Computed properties of TiW3Ge8 (Pm)

This crystal was built from TiMo3Ge8 (Pm; itself made from MoGe2 by substitution) by replacing Mo by W.

How was it computed?
Structure relaxed by PBEsol in the program Quantum ESPRESSO. Relaxed separately: the machine-learned potential PET-MAD-S 1.6.

Computing times, on virtual CPUs of a shared server
Method | k-points | One run
PBEsol (Quantum ESPRESSO) | 5×10×4 | 11 min on 16 CPUs
r2SCAN (VASP) | 5×10×4 | not given
PET-MAD-S 1.6 | n/a | under 1 s on 1 CPU
One run is the wall time to compute the 12-atom cell from scratch, at fixed geometry with those k-points, plus any analysis of its bands, orbitals and charges, which differs between methods.

The density of states is a broadened average over interpolated bands, and can be 20% or more from the value at the Fermi level itself.

Where are the atoms?
data_TiW3Ge8
_symmetry_space_group_name_H-M 'Pm'
_symmetry_Int_Tables_number 6
_cell_length_a 6.384
_cell_length_b 3.421
_cell_length_c 8.634
_cell_angle_alpha 90
_cell_angle_beta 90.05
_cell_angle_gamma 90
loop_
_atom_site_label
_atom_site_fract_x
_atom_site_fract_y
_atom_site_fract_z
Ti1 0.2511 0 0.8277
Ge1 0.9343 0 0.3689
Ge2 0.0644 0.5 0.6318
Ge3 0.4334 0 0.1325
Ge4 0.5713 0.5 0.8666
Ge5 0.6314 0.5 0.457
Ge6 0.3637 0 0.5439
Ge7 0.1337 0.5 0.0439
Ge8 0.8684 0 0.9578
W1 0.7498 0.5 0.1719
W2 0.7503 0 0.6695
W3 0.2484 0.5 0.3284

What is known of its stability?
At 0 K, PET-MAD-S 1.6 finds no imaginary vibration in a supercell of 24 atoms.

What does the calculation predict?
Property | Method and value
Formation energy (eV/atom) | PBEsol gives −0.127, PET-MAD-S 1.6 gives −0.037
Volume per atom (Å³) | PBEsol gives 15.71, PET-MAD-S 1.6 gives 15.83
Bulk modulus (GPa) | PET-MAD-S 1.6 gives 152
Density of states within 0.4 eV of E_F (states/eV per atom) | PBEsol gives 0.33

It has no band gap in PBEsol, and the states at the Fermi level are mainly W d and Ti d.